Relaxed structures: BaAl4S7

In BaAl4S7, one S atom in 14 (site 3 of 4) was replaced by P, As or Se. All runs used one cell of 24 atoms, in which the atoms and the lattice relaxed.

BaAl4S7 (Pmn21), relaxed in HSE06:
{"group": "Pmn2_1", "cell": {"a": 14.979, "b": 6.264, "c": 5.916}, "sites": [["Al", "4b", 0.1194, 0.67, 0.4115], ["Al", "4b", 0.2475, 0.1838, 0.4288], ["Ba", "2a", 0, 0.1457, 0.0146], ["S", "2a", 0, 0.854, 0.5243], ["S", "4b", 0.1167, 0.3272, 0.514], ["S", "4b", 0.12, 0.6969, 0.0338], ["S", "4b", 0.2479, 0.8326, 0.5391]]}

BaAl4S7 (Pmn21), relaxed in PBEsol:
{"group": "Pmn2_1", "cell": {"a": 14.72, "b": 6.189, "c": 5.831}, "sites": [["Al", "4b", 0.1191, 0.6707, 0.4122], ["Al", "4b", 0.2478, 0.1858, 0.4292], ["Ba", "2a", 0, 0.1554, 0.0211], ["S", "2a", 0, 0.8657, 0.528], ["S", "4b", 0.1137, 0.3244, 0.5202], ["S", "4b", 0.1163, 0.6912, 0.0275], ["S", "4b", 0.2471, 0.1721, 0.033]]}

BaAl4S7 (Pmn21), relaxed in r2SCAN:
{"group": "Pmn2_1", "cell": {"a": 14.909, "b": 6.254, "c": 5.924}, "sites": [["Al", "4b", 0.1195, 0.671, 0.4112], ["Al", "4b", 0.2479, 0.1848, 0.4281], ["Ba", "2a", 0, 0.1563, 0.0116], ["S", "2a", 0, 0.8557, 0.5256], ["S", "4b", 0.1168, 0.3283, 0.5162], ["S", "4b", 0.1193, 0.694, 0.0336], ["S", "4b", 0.2489, 0.8329, 0.5389]]}

BaAl4S7 (Pmn21), relaxed in r2SCAN+rVV10:
{"group": "Pmn2_1", "cell": {"a": 14.779, "b": 6.214, "c": 5.886}, "sites": [["Al", "4b", 0.1193, 0.6716, 0.4115], ["Al", "4b", 0.2482, 0.186, 0.4279], ["Ba", "2a", 0, 0.1633, 0.0122], ["S", "2a", 0, 0.8601, 0.5274], ["S", "4b", 0.116, 0.3279, 0.5196], ["S", "4b", 0.1179, 0.6906, 0.0314], ["S", "4b", 0.249, 0.1686, 0.0365]]}

P substituting for S (site 3 of 4) in BaAl4S7 (Pmn21), 1 in 14, spin-polarized, relaxed in HSE06:
24
Lattice="0.0029 0.0138 -5.9572 -0.0459 -6.2819 0.0142 -14.8961 -0.1098 0.0054" pbc="T T T"
Ba -0.162 -1.252 -5.82
Al -11.177 -5.162 -5.517
Al -3.781 -5.145 -5.513
Al -9.259 -2.122 -5.433
Al -5.688 -2.09 -5.413
S -14.871 -5.471 -3.173
S -11.173 -5.321 -3.21
S -3.697 -5.258 -3.204
S -9.233 -2.004 -3.192
S -5.676 -1.897 -3.18
Ba -7.599 -5.399 -3.053
S -13.141 -2.127 -3.127
S -1.741 -2.102 -3
Al -11.208 -1.226 -2.567
Al -13.111 -4.274 -2.49
Al -3.7 -1.167 -2.54
Al -1.766 -4.273 -2.44
S -11.185 -1.101 -0.254
S -1.781 -4.46 -0.202
P -13.144 -4.128 -0.169
S -3.762 -1.08 -0.23
S -9.208 -4.283 -0.085
S -5.73 -4.249 -0.066
S -7.481 -0.963 -0.142

P substituting for S (site 3 of 4) in BaAl4S7 (Pmn21), 1 in 14, spin-polarized, relaxed in PBEsol:
24
Lattice="-0.0724 -0.0005 -5.8452 -0.0274 -6.2042 -0.0013 -14.6415 -0.0669 -0.1822" pbc="T T T"
Al -11.084 -5.079 -5.476
Al -3.777 -5.069 -5.548
Al -9.164 -2.095 -5.397
Al -5.663 -2.061 -5.421
S -14.599 -5.411 -3.435
S -10.937 -5.229 -3.167
S -3.721 -5.145 -3.238
S -9.056 -2.016 -3.152
S -5.66 -1.907 -3.181
Ba -7.481 -5.276 -3.134
S -13.001 -2.08 -3.095
S -1.687 -2.031 -3.148
Al -1.744 -4.19 -2.556
Al -3.66 -1.154 -2.624
Al -12.919 -4.25 -2.486
Al -11.035 -1.227 -2.544
S -1.696 -4.332 -0.309
S -3.625 -1.082 -0.312
S -9.022 -4.233 -0.199
S -5.681 -4.205 -0.204
P -13.016 -4.058 -0.163
S -11.071 -1.108 -0.236
S -7.355 -0.866 -0.242
Ba -0.084 -1.153 -0.138

P substituting for S (site 3 of 4) in BaAl4S7 (Pmn21), 1 in 14, spin-polarized, relaxed in r2SCAN:
24
Lattice="-0.0043 0.012 -5.9597 -0.0331 -6.2766 0.0123 -14.8438 -0.0798 -0.0127" pbc="T T T"
Ba -0.133 -1.223 -5.896
Al -11.139 -5.142 -5.516
Al -3.767 -5.136 -5.526
Al -9.227 -2.103 -5.435
Al -5.672 -2.082 -5.428
S -14.819 -5.445 -3.191
S -11.118 -5.296 -3.21
S -3.699 -5.254 -3.217
S -9.194 -1.995 -3.193
S -5.666 -1.922 -3.191
S -13.099 -2.103 -3.123
Ba -7.534 -5.322 -3.039
S -1.74 -2.098 -3.042
Al -11.163 -1.208 -2.562
Al -3.694 -1.173 -2.552
Al -13.06 -4.254 -2.489
Al -1.766 -4.26 -2.456
S -1.771 -4.421 -0.215
P -13.097 -4.111 -0.17
S -11.152 -1.086 -0.249
S -3.737 -1.074 -0.241
S -7.448 -0.945 -0.157
S -9.17 -4.257 -0.1
S -5.705 -4.237 -0.092

P substituting for S (site 3 of 4) in BaAl4S7 (Pmn21), 1 in 14, spin-polarized, relaxed in r2SCAN+rVV10:
24
Lattice="-0.0147 0.0077 -5.9122 -0.0204 -6.239 0.0077 -14.7167 -0.0499 -0.0386" pbc="T T T"
Al -11.048 -5.099 -5.475
Al -3.734 -5.097 -5.502
Al -9.153 -2.079 -5.398
Al -5.632 -2.066 -5.403
S -14.69 -5.417 -3.197
S -10.989 -5.237 -3.173
S -3.697 -5.211 -3.197
S -9.102 -1.985 -3.158
S -5.64 -1.938 -3.165
S -13.01 -2.063 -3.107
S -1.715 -2.076 -3.074
Ba -7.44 -5.243 -3.039
Al -3.668 -1.174 -2.552
Al -12.947 -4.213 -2.476
Al -1.75 -4.225 -2.461
Al -11.068 -1.189 -2.54
S -1.734 -4.355 -0.22
P -12.999 -4.061 -0.156
S -11.086 -1.078 -0.231
S -3.674 -1.071 -0.244
S -7.38 -0.902 -0.175
S -9.073 -4.221 -0.127
S -5.663 -4.21 -0.13
Ba -0.098 -1.183 -0.03

As substituting for S (site 3 of 4) in BaAl4S7 (Pmn21), 1 in 14, spin-polarized, relaxed in HSE06:
24
Lattice="-0.0408 0.0141 -5.9597 -0.028 -6.2839 0.0146 -14.9481 -0.0667 -0.1052" pbc="T T T"
Al -3.828 -5.13 -5.577
Al -11.208 -5.161 -5.539
Al -9.307 -2.114 -5.473
Al -5.734 -2.079 -5.47
S -14.942 -5.433 -3.318
S -3.717 -5.248 -3.27
S -11.218 -5.301 -3.232
S -9.29 -1.982 -3.231
S -5.71 -1.887 -3.237
Ba -7.621 -5.394 -3.101
S -13.219 -2.078 -3.122
S -1.772 -2.087 -3.097
Al -13.181 -4.259 -2.575
Al -11.262 -1.208 -2.588
Al -3.727 -1.157 -2.611
Al -1.789 -4.251 -2.515
S -1.797 -4.42 -0.274
S -11.191 -1.095 -0.277
S -3.772 -1.062 -0.299
As -13.229 -4.091 -0.161
S -7.487 -0.955 -0.186
S -9.201 -4.277 -0.114
S -5.735 -4.239 -0.117
Ba -0.174 -1.16 -0.028

As substituting for S (site 3 of 4) in BaAl4S7 (Pmn21), 1 in 14, spin-polarized, relaxed in PBEsol:
24
Lattice="-0.0979 0.0049 -5.8634 -0.0165 -6.205 0.0046 -14.7066 -0.0401 -0.2479" pbc="T T T"
As -13.206 -4.015 -6.008
Al -3.82 -5.051 -5.592
Al -11.11 -5.081 -5.505
Al -5.701 -2.048 -5.464
Al -9.204 -2.087 -5.438
S -14.682 -5.389 -3.511
S -3.736 -5.136 -3.281
Ba -7.521 -5.27 -3.166
S -10.986 -5.221 -3.191
S -9.103 -2 -3.19
S -1.712 -2.019 -3.205
S -5.687 -1.892 -3.223
S -13.055 -2.054 -3.118
Al -3.685 -1.143 -2.671
Al -12.985 -4.242 -2.557
Al -1.763 -4.174 -2.595
Al -11.081 -1.218 -2.563
S -3.644 -1.066 -0.355
S -1.725 -4.297 -0.345
S -11.084 -1.11 -0.256
S -7.369 -0.863 -0.267
S -9.024 -4.234 -0.21
S -5.697 -4.198 -0.224
Ba -0.153 -1.08 -0.229

As substituting for S (site 3 of 4) in BaAl4S7 (Pmn21), 1 in 14, spin-polarized, relaxed in r2SCAN:
24
Lattice="-0.041 0.0135 -5.9672 -0.0176 -6.2783 0.014 -14.8962 -0.0423 -0.1064" pbc="T T T"
Al -3.808 -5.122 -5.588
Al -11.167 -5.142 -5.536
Al -9.27 -2.094 -5.473
Al -5.714 -2.071 -5.481
S -14.889 -5.407 -3.325
S -3.716 -5.246 -3.28
S -11.161 -5.277 -3.23
S -9.244 -1.973 -3.23
S -5.697 -1.912 -3.244
Ba -7.559 -5.316 -3.077
S -13.167 -2.06 -3.123
S -1.768 -2.085 -3.125
Al -13.128 -4.24 -2.566
Al -11.211 -1.191 -2.581
Al -3.72 -1.164 -2.617
Al -1.786 -4.241 -2.523
S -1.788 -4.388 -0.28
S -11.159 -1.08 -0.269
S -3.749 -1.059 -0.304
As -13.181 -4.073 -0.158
S -7.456 -0.938 -0.194
S -9.166 -4.253 -0.12
S -5.712 -4.228 -0.136
Ba -0.15 -1.152 -0.045

As substituting for S (site 3 of 4) in BaAl4S7 (Pmn21), 1 in 14, spin-polarized, relaxed in r2SCAN+rVV10:
24
Lattice="-0.0453 0.0115 -5.9244 -0.0067 -6.2407 0.0117 -14.7695 -0.0165 -0.1172" pbc="T T T"
Al -3.772 -5.083 -5.558
Al -11.071 -5.098 -5.495
Al -5.67 -2.054 -5.452
Al -9.192 -2.069 -5.434
S -14.759 -5.377 -3.319
S -3.714 -5.202 -3.252
S -11.031 -5.219 -3.192
S -9.146 -1.963 -3.193
S -5.668 -1.927 -3.214
Ba -7.465 -5.235 -3.069
S -1.74 -2.063 -3.141
S -13.068 -2.023 -3.115
Al -13.011 -4.198 -2.55
Al -11.111 -1.172 -2.558
Al -3.693 -1.163 -2.608
Al -1.769 -4.208 -2.518
S -1.753 -4.327 -0.275
S -3.688 -1.057 -0.298
S -5.672 -4.202 -0.166
S -11.094 -1.074 -0.249
S -7.39 -0.897 -0.206
S -9.069 -4.218 -0.141
As -13.08 -4.023 -0.142
Ba -0.132 -1.12 -0.101

Se substituting for S (site 3 of 4) in BaAl4S7 (Pmn21), 1 in 14, relaxed in HSE06:
24
Lattice="-0.006 0.0105 -5.9438 0.0011 -6.2658 0.0112 -15.0347 0.0025 -0.0151" pbc="T T T"
Al -11.193 -5.109 -5.493
Al -3.807 -5.112 -5.521
Al -9.304 -2.053 -5.418
Al -5.723 -2.065 -5.422
S -11.303 -5.197 -3.188
S -3.731 -5.223 -3.212
S -9.324 -1.868 -3.183
S -5.71 -1.9 -3.185
S -0.021 -5.345 -3.129
S -1.767 -2.055 -3.054
S -13.275 -2.012 -3.076
Ba -7.497 -5.35 -3.041
Al -3.727 -1.154 -2.556
Al -13.258 -4.174 -2.516
Al -11.312 -1.132 -2.55
Al -1.809 -4.204 -2.448
S -1.822 -4.375 -0.212
S -3.796 -1.055 -0.248
S -11.217 -1.043 -0.241
Se -13.297 -4.309 -0.149
S -9.234 -4.217 -0.061
S -5.757 -4.223 -0.082
Ba -0.041 -0.963 -0.067
S -7.503 -0.922 -0.147

Se substituting for S (site 3 of 4) in BaAl4S7 (Pmn21), 1 in 14, relaxed in PBEsol:
24
Lattice="-0.0057 0.0094 -5.8545 0.0034 -6.1952 0.0099 -14.7824 0.0083 -0.0145" pbc="T T T"
Al -11.001 -5.041 -5.417
Al -3.738 -5.042 -5.438
Al -9.14 -2.026 -5.342
Al -5.631 -2.037 -5.343
S -0.022 -5.359 -3.094
S -11.039 -5.108 -3.106
S -3.74 -5.134 -3.125
S -13.1 -1.965 -3.061
S -9.116 -1.884 -3.097
S -5.668 -1.914 -3.098
Ba -7.37 -5.232 -3.043
S -1.694 -2.013 -3.047
Al -13.037 -4.128 -2.486
Al -3.67 -1.152 -2.518
Al -11.117 -1.129 -2.512
Al -1.774 -4.156 -2.413
S -1.741 -4.282 -0.169
S -11.099 -1.061 -0.2
S -3.659 -1.069 -0.206
S -7.374 -0.838 -0.165
Se -13.119 -4.229 -0.112
S -9.027 -4.184 -0.099
S -5.703 -4.19 -0.117
Ba -0.043 -0.986 -0.128

Se substituting for S (site 3 of 4) in BaAl4S7 (Pmn21), 1 in 14, relaxed in r2SCAN:
24
Lattice="-0.0066 0.0107 -5.9526 0.0038 -6.257 0.0113 -14.9737 0.0092 -0.0168" pbc="T T T"
Al -11.148 -5.097 -5.5
Al -3.785 -5.096 -5.524
Al -5.699 -2.054 -5.428
Al -9.263 -2.043 -5.427
S -11.24 -5.188 -3.195
S -3.729 -5.214 -3.215
S -9.276 -1.883 -3.188
S -5.698 -1.913 -3.188
S -0.021 -5.344 -3.138
S -1.763 -2.054 -3.072
S -13.219 -2.01 -3.091
Ba -7.466 -5.274 -3.027
Al -3.72 -1.155 -2.556
Al -11.257 -1.134 -2.551
Al -13.201 -4.169 -2.519
Al -1.802 -4.199 -2.449
Se -13.245 -4.291 -0.154
S -1.808 -4.343 -0.211
S -11.181 -1.04 -0.242
S -3.766 -1.049 -0.246
S -7.47 -0.908 -0.156
S -9.194 -4.203 -0.077
S -5.73 -4.208 -0.095
Ba -0.046 -1.008 -0.055

Se substituting for S (site 3 of 4) in BaAl4S7 (Pmn21), 1 in 14, relaxed in r2SCAN+rVV10:
24
Lattice="-0.0067 0.01 -5.9118 0.005 -6.22 0.0106 -14.8437 0.0121 -0.0171" pbc="T T T"
Al -11.05 -5.063 -5.464
Al -3.749 -5.058 -5.484
Al -9.18 -2.029 -5.392
Al -5.65 -2.037 -5.391
S -3.728 -5.173 -3.177
S -11.11 -5.149 -3.16
S -9.175 -1.896 -3.152
S -5.67 -1.922 -3.152
S -0.023 -5.341 -3.122
S -13.118 -1.993 -3.087
S -1.736 -2.038 -3.072
Ba -7.402 -5.2 -3.015
Al -13.085 -4.147 -2.506
Al -3.692 -1.155 -2.536
Al -11.155 -1.134 -2.532
Al -1.786 -4.174 -2.433
S -1.774 -4.291 -0.195
S -11.114 -1.045 -0.226
S -3.703 -1.05 -0.229
S -7.404 -0.874 -0.164
Se -13.146 -4.25 -0.142
S -9.098 -4.18 -0.099
S -5.693 -4.183 -0.114
Ba -0.045 -1.028 -0.072
